Relaxed structures: WAl4

In WAl4, one W atom in 9 (11-fold site) was replaced by Zr or In. All runs used one cell of 45 atoms, in which the atoms and the lattice relaxed.

Zr substituting for W (11-fold site) in WAl4 (Cm), 1 in 9, relaxed in r2SCAN:
45
Lattice="-6.1592 -0.0247 5.1396 1.7689 -8.9492 5.1978 1.7334 8.8686 5.0704" pbc="T T T"
Al -1.272 0.024 2.45
Al 0.158 -2.148 3.848
Al 0.179 2.129 4.009
Al -3.452 0.006 4.314
Al -1.011 -4.488 4.739
Al -0.996 4.451 4.723
Al 1.604 -4.515 4.865
W -0.875 -0.056 5.106
W 1.733 8.856 5.071
Al -2.036 2.197 6.044
Al 0.588 -6.748 6.14
Al -1.983 -2.252 6.09
Al 0.636 6.641 6.079
Al 0.8 -1.547 6.484
Al -4.623 -1.407 6.64
Al 0.571 1.244 6.741
Al -4.686 1.327 6.701
Al 0.298 4.083 7.204
Al -2.318 -4.832 7.274
Al -4.958 -4.261 7.327
Al 0.282 -4.238 7.325
Al -5.011 4.095 7.274
Al -2.33 4.666 7.254
Al -2.116 0.054 7.534
W -3.283 2.424 8.525
W 1.974 2.38 8.528
W -0.667 6.415 8.498
W -0.641 -6.521 8.574
W 2.042 -2.48 8.585
Zr -3.213 -2.369 8.722
Al -3.288 6.769 9.028
Al -0.507 -2.15 9.057
Al -0.691 2.045 9.128
Al -3.303 -6.879 9.165
Al -4.403 0.107 9.431
Al 0.962 -0.028 9.481
Al -1.856 -4.588 9.922
Al -4.528 4.41 9.857
Al -1.898 4.414 9.867
W -1.812 -0.17 10.232
Al -2.977 2.102 11.198
Al -2.717 -2.384 11.478
Al -0.176 -1.435 11.795
Al -0.322 1.262 11.82
Al -3.016 -0.061 12.764

Zr substituting for W (11-fold site) in WAl4 (Cm), 1 in 9, relaxed in PBEsol:
45
Lattice="-6.1689 -0.0195 5.1543 1.7578 -8.9348 5.187 1.724 8.866 5.0793" pbc="T T T"
Al -1.265 0.021 2.456
Al 0.164 -2.148 3.885
Al 0.182 2.123 3.996
Al -3.461 0.005 4.323
Al -1.012 -4.482 4.745
Al -0.998 4.435 4.732
Al 1.605 -4.506 4.849
W -0.891 -0.047 5.109
W 1.721 8.854 5.074
Al -2.075 2.186 6.047
Al 0.558 -6.745 6.125
Al -2.042 -2.231 6.08
Al 0.583 6.659 6.074
Al 0.704 -1.501 6.567
Al -4.669 -1.401 6.674
Al -4.706 1.333 6.715
Al 0.551 1.282 6.73
Al 0.316 4.109 7.212
Al -2.298 -4.8 7.269
Al -4.939 -4.255 7.327
Al 0.309 -4.241 7.316
Al -4.987 4.111 7.282
Al -2.314 4.662 7.253
Al -2.111 0.052 7.55
W -3.293 2.425 8.534
W 1.967 2.389 8.525
W -0.676 6.416 8.504
W -0.65 -6.511 8.568
W 2.03 -2.474 8.579
Zr -3.216 -2.364 8.71
Al -0.52 -2.16 9.106
Al -0.7 2.054 9.129
Al -3.302 6.763 9.059
Al -3.315 -6.86 9.164
Al 0.943 -0.021 9.474
Al -4.416 0.093 9.459
Al -1.868 -4.57 9.919
Al -4.541 4.413 9.878
Al -1.911 4.413 9.869
W -1.831 -0.155 10.237
Al -3.015 2.104 11.203
Al -2.803 -2.341 11.462
Al -0.238 -1.411 11.83
Al -0.354 1.288 11.822
Al -3.033 -0.045 12.777

Zr substituting for W (11-fold site) in WAl4 (Cm), 1 in 9, relaxed in HSE06:
45
Lattice="-6.1849 -0.014 5.1804 1.7526 -8.9636 5.1919 1.711 8.8985 5.0938" pbc="T T T"
Al -1.269 0.021 2.478
Al 0.154 -2.15 3.919
Al 0.169 2.121 3.996
Al -3.464 0.004 4.35
Al -1.019 -4.489 4.742
Al -1.004 4.43 4.739
Al 1.602 -4.535 4.853
W -0.886 -0.042 5.139
W -6.17 -0.021 5.192
Al -2.107 2.176 6.044
Al 0.541 -6.788 6.125
Al -2.091 -2.211 6.069
Al 0.542 6.716 6.072
Al 0.638 -1.489 6.636
Al -4.706 -1.397 6.724
Al -4.731 1.346 6.75
Al 0.531 1.31 6.748
Al 0.331 4.156 7.221
Al -2.283 -4.789 7.28
Al -4.927 -4.281 7.345
Al 0.322 -4.278 7.328
Al -4.984 4.152 7.305
Al -2.305 4.651 7.273
Al -2.131 0.067 7.572
W 1.946 2.409 8.531
W -0.709 6.428 8.511
W -0.671 -6.53 8.572
W 2.009 -2.491 8.584
W -3.319 2.439 8.552
Zr -3.215 -2.358 8.741
Al -0.718 2.058 9.149
Al -3.33 6.801 9.109
Al -3.329 -6.893 9.191
Al -0.514 -2.167 9.166
Al 0.942 -0.015 9.507
Al -4.441 0.104 9.507
Al -1.881 -4.588 9.923
Al -4.564 4.44 9.906
Al -1.935 4.421 9.885
W -1.848 -0.16 10.272
Al -3.053 2.1 11.229
Al -2.885 -2.302 11.505
Al -0.285 -1.404 11.888
Al -0.386 1.303 11.858
Al -3.061 -0.03 12.843

In substituting for W (11-fold site) in WAl4 (Cm), 1 in 9, relaxed in r2SCAN:
45
Lattice="-6.1878 -0.0427 5.1767 1.7027 -8.8958 5.1774 1.7677 8.8679 5.107" pbc="T T T"
Al -1.283 0.004 2.462
Al 0.151 -2.136 3.913
Al 0.166 2.144 3.971
Al -3.466 -0.013 4.351
Al -1.044 -4.441 4.676
Al -1.007 4.433 4.753
Al 1.545 -4.472 4.875
W -0.867 -0.023 5.126
W -6.175 -0.039 5.188
Al -2.011 -2.22 6.007
Al -2.056 2.233 6.064
Al 0.633 6.641 6.103
Al 0.521 -6.701 6.151
Al -4.699 -1.545 6.621
Al 0.617 -1.47 6.658
Al -4.695 1.244 6.772
Al 0.539 1.333 6.772
Al -2.35 -4.903 7.172
Al 0.275 4.103 7.186
Al 0.237 -4.21 7.328
Al -5.014 4.095 7.28
Al -2.336 4.678 7.302
Al -2.054 0.126 7.575
W 1.99 2.442 8.53
W -0.666 6.41 8.519
W -0.745 -6.475 8.577
W 2 -2.451 8.572
W -3.31 2.41 8.56
In -3.14 -2.361 8.666
Al -3.301 6.773 9.056
Al -3.368 -6.839 9.178
Al -0.697 2.109 9.219
Al -0.48 -2.13 9.26
Al 0.952 0.029 9.482
Al -4.426 0.127 9.619
Al -4.574 4.396 9.876
Al -1.924 4.464 9.938
Al -1.923 -4.611 10
W -1.826 -0.125 10.272
Al -3.002 2.096 11.234
Al -2.826 -2.303 11.509
Al -0.27 -1.395 11.861
Al -0.351 1.25 11.876
Al -3.309 4.585 12.382
Al -3.079 -0.03 12.824

In substituting for W (11-fold site) in WAl4 (Cm), 1 in 9, relaxed in PBEsol:
45
Lattice="-6.1937 -0.0423 5.1841 1.6946 -8.8877 5.1725 1.7646 8.865 5.1093" pbc="T T T"
Al -1.274 0.005 2.469
Al 0.146 -2.138 3.921
Al 0.165 2.145 3.968
Al -3.47 -0.015 4.358
Al -1.049 -4.438 4.682
Al -1.008 4.425 4.763
Al 1.54 -4.47 4.875
W -0.877 -0.02 5.125
W -6.185 -0.039 5.195
Al -2.045 -2.205 6.005
Al 0.491 -6.702 6.142
Al -2.092 2.217 6.063
Al 0.594 6.656 6.095
Al -4.73 -1.54 6.65
Al 0.594 -1.462 6.669
Al -4.709 1.248 6.781
Al 0.528 1.347 6.764
Al -2.338 -4.888 7.166
Al 0.297 4.117 7.189
Al 0.25 -4.213 7.332
Al -4.996 4.103 7.284
Al -2.317 4.667 7.297
Al -2.043 0.124 7.585
W 1.986 2.443 8.531
W -0.672 6.408 8.519
W -0.753 -6.471 8.575
W 1.995 -2.446 8.571
W -3.314 2.41 8.565
In -3.139 -2.358 8.666
Al -3.307 6.766 9.072
Al -3.377 -6.829 9.185
Al -0.702 2.113 9.216
Al -0.487 -2.128 9.267
Al 0.942 0.034 9.476
Al -4.438 0.117 9.616
Al -4.58 4.395 9.889
Al -1.93 4.459 9.933
Al -1.932 -4.598 9.994
W -1.84 -0.117 10.272
Al -3.035 2.09 11.236
Al -2.874 -2.282 11.501
Al -0.307 -1.389 11.873
Al -0.376 1.258 11.88
Al -3.288 4.574 12.391
Al -3.084 -0.023 12.835

In substituting for W (11-fold site) in WAl4 (Cm), 1 in 9, relaxed in HSE06:
45
Lattice="-6.2066 -0.046 5.2057 1.6874 -8.9138 5.1874 1.7618 8.8877 5.1167" pbc="T T T"
Al -1.271 0.002 2.49
Al 0.139 -2.151 3.951
Al 0.155 2.141 3.975
Al -3.474 -0.017 4.377
Al -1.06 -4.442 4.678
Al -1.018 4.424 4.778
Al 1.526 -4.496 4.895
W -6.185 -0.043 5.232
W -0.869 -0.023 5.152
Al -2.083 -2.187 5.997
Al -2.118 2.204 6.062
Al 0.562 6.695 6.093
Al 0.471 -6.743 6.151
Al -4.771 -1.563 6.689
Al 0.563 -1.476 6.704
Al -4.728 1.248 6.813
Al 0.509 1.355 6.79
Al -2.313 -4.887 7.165
Al 0.32 4.15 7.188
Al -4.98 4.135 7.297
Al -2.298 4.651 7.312
Al 0.273 -4.26 7.362
Al -2.049 0.136 7.615
W 1.972 2.449 8.538
W -0.689 6.421 8.523
W -0.776 -6.493 8.591
W 1.977 -2.458 8.585
W -3.335 2.413 8.584
In -3.142 -2.361 8.675
Al -3.321 6.786 9.108
Al -3.395 -6.862 9.219
Al -0.716 2.113 9.247
Al -0.483 -2.132 9.32
Al 0.942 0.034 9.505
Al -4.455 0.121 9.662
Al -4.599 4.412 9.909
Al -1.949 -4.609 10.002
Al -1.941 4.464 9.951
W -1.848 -0.128 10.316
Al -3.065 2.064 11.262
Al -2.921 -2.264 11.539
Al -0.344 -1.396 11.926
Al -0.398 1.261 11.916
Al -3.278 4.547 12.414
Al -3.105 -0.025 12.897
